Relaxed structures: ZrPd4Zn5

One point defect at a time was put into ZrPd4Zn5: Zr vacancy; Pd vacancy (next to 5 Pd, 8 Zn and 1 Zr). The perfect cell has 40 atoms. Its lattice was held, and the atoms relaxed.

ZrPd4Zn5 (P4/mmm), relaxed in r2SCAN+SOC:
{"group": "P4/mmm", "cell": {"a": 3.082, "c": 15.546}, "sites": [["Pd", "2g", 0, 0, 0.2157], ["Pd", "2g", 0, 0, 0.4051], ["Zn", "1d", 0.5, 0.5, 0.5], ["Zn", "2h", 0.5, 0.5, 0.1227], ["Zn", "2h", 0.5, 0.5, 0.3094], ["Zr", "1a", 0, 0, 0]]}

A neutral Zr vacancy in ZrPd4Zn5 (P4/mmm), 40-atom cell, relaxed in r2SCAN:
{"group": "I4/mmm", "cell": {"a": 6.165, "c": 31.093}, "sites": [["Pd", "4e", 0, 0, 0.1097], ["Pd", "4e", 0, 0, 0.2029], ["Pd", "4e", 0, 0, 0.2981], ["Pd", "4e", 0, 0, 0.3947], ["Pd", "8g", 0, 0.5, 0.106], ["Pd", "8g", 0, 0.5, 0.2021], ["Zn", "8f", 0.25, 0.25, 0.25], ["Zn", "16m", 0.2382, 0.2382, 0.0592], ["Zn", "16m", 0.2476, 0.2476, 0.3461], ["Zr", "2b", 0, 0, 0.5], ["Zr", "4c", 0, 0.5, 0]]}

A neutral Zr vacancy in ZrPd4Zn5 (P4/mmm), 40-atom cell, relaxed in PBEsol:
{"group": "I4/mmm", "cell": {"a": 6.13, "c": 30.86}, "sites": [["Pd", "4e", 0, 0, 0.1098], ["Pd", "4e", 0, 0, 0.2027], ["Pd", "4e", 0, 0, 0.2982], ["Pd", "4e", 0, 0, 0.3958], ["Pd", "8g", 0, 0.5, 0.1056], ["Pd", "8g", 0, 0.5, 0.202], ["Zn", "8f", 0.25, 0.25, 0.25], ["Zn", "16m", 0.2364, 0.2364, 0.0584], ["Zn", "16m", 0.2467, 0.2467, 0.3464], ["Zr", "2b", 0, 0, 0.5], ["Zr", "4c", 0, 0.5, 0]]}

A neutral Zr vacancy in ZrPd4Zn5 (P4/mmm), 40-atom cell, relaxed in r2SCAN+SOC:
{"group": "I4/mmm", "cell": {"a": 6.164, "c": 31.092}, "sites": [["Pd", "4e", 0, 0, 0.1097], ["Pd", "4e", 0, 0, 0.2029], ["Pd", "4e", 0, 0, 0.2981], ["Pd", "4e", 0, 0, 0.3947], ["Pd", "8g", 0, 0.5, 0.106], ["Pd", "8g", 0, 0.5, 0.2021], ["Zn", "8f", 0.25, 0.25, 0.25], ["Zn", "16m", 0.2381, 0.2381, 0.0592], ["Zn", "16m", 0.2475, 0.2475, 0.3461], ["Zr", "2b", 0, 0, 0.5], ["Zr", "4c", 0, 0.5, 0]]}

A neutral Pd vacancy (next to 5 Pd, 8 Zn and 1 Zr) in ZrPd4Zn5 (P4/mmm), 40-atom cell, relaxed in r2SCAN:
{"group": "I4mm", "cell": {"a": 6.165, "c": 31.093}, "sites": [["Pd", "2a", 0, 0, 0.2015], ["Pd", "2a", 0, 0, 0.2975], ["Pd", "2a", 0, 0, 0.3903], ["Pd", "2a", 0, 0, 0.6044], ["Pd", "2a", 0, 0, 0.7018], ["Pd", "2a", 0, 0, 0.7966], ["Pd", "2a", 0, 0, 0.8944], ["Pd", "4b", 0, 0.5, 0.1082], ["Pd", "4b", 0, 0.5, 0.2015], ["Pd", "4b", 0, 0.5, 0.2972], ["Pd", "4b", 0, 0.5, 0.3925], ["Zn", "8c", 0.2298, 0.2298, 0.0635], ["Zn", "8c", 0.2415, 0.2415, 0.4394], ["Zn", "8c", 0.2468, 0.2468, 0.8452], ["Zn", "8c", 0.247, 0.247, 0.1533], ["Zn", "8c", 0.2494, 0.2494, 0.2493], ["Zr", "2a", 0, 0, 0.5037], ["Zr", "2a", 0, 0, 0.9958], ["Zr", "4b", 0, 0.5, 0.0026]]}

A neutral Pd vacancy (next to 5 Pd, 8 Zn and 1 Zr) in ZrPd4Zn5 (P4/mmm), 40-atom cell, relaxed in PBEsol:
{"group": "I4mm", "cell": {"a": 6.13, "c": 30.86}, "sites": [["Pd", "2a", 0, 0, 0.2018], ["Pd", "2a", 0, 0, 0.2976], ["Pd", "2a", 0, 0, 0.3902], ["Pd", "2a", 0, 0, 0.6039], ["Pd", "2a", 0, 0, 0.7014], ["Pd", "2a", 0, 0, 0.7966], ["Pd", "2a", 0, 0, 0.8952], ["Pd", "4b", 0, 0.5, 0.1078], ["Pd", "4b", 0, 0.5, 0.2013], ["Pd", "4b", 0, 0.5, 0.2972], ["Pd", "4b", 0, 0.5, 0.3929], ["Zn", "8c", 0.2278, 0.2278, 0.0632], ["Zn", "8c", 0.2402, 0.2402, 0.4399], ["Zn", "8c", 0.2461, 0.2461, 0.153], ["Zn", "8c", 0.2463, 0.2463, 0.8454], ["Zn", "8c", 0.2498, 0.2498, 0.2492], ["Zr", "2a", 0, 0, 0.5045], ["Zr", "2a", 0, 0, 0.9954], ["Zr", "4b", 0, 0.5, 0.0026]]}

A neutral Pd vacancy (next to 5 Pd, 8 Zn and 1 Zr) in ZrPd4Zn5 (P4/mmm), 40-atom cell, relaxed in r2SCAN+SOC:
{"group": "I4mm", "cell": {"a": 6.164, "c": 31.092}, "sites": [["Pd", "2a", 0, 0, 0.2015], ["Pd", "2a", 0, 0, 0.2975], ["Pd", "2a", 0, 0, 0.3903], ["Pd", "2a", 0, 0, 0.6045], ["Pd", "2a", 0, 0, 0.7017], ["Pd", "2a", 0, 0, 0.7966], ["Pd", "2a", 0, 0, 0.8944], ["Pd", "4b", 0, 0.5, 0.1082], ["Pd", "4b", 0, 0.5, 0.2015], ["Pd", "4b", 0, 0.5, 0.2972], ["Pd", "4b", 0, 0.5, 0.3925], ["Zn", "8c", 0.2299, 0.2299, 0.0635], ["Zn", "8c", 0.2416, 0.2416, 0.4394], ["Zn", "8c", 0.2468, 0.2468, 0.8452], ["Zn", "8c", 0.247, 0.247, 0.1533], ["Zn", "8c", 0.2494, 0.2494, 0.2492], ["Zr", "2a", 0, 0, 0.5037], ["Zr", "2a", 0, 0, 0.9958], ["Zr", "4b", 0, 0.5, 0.0026]]}
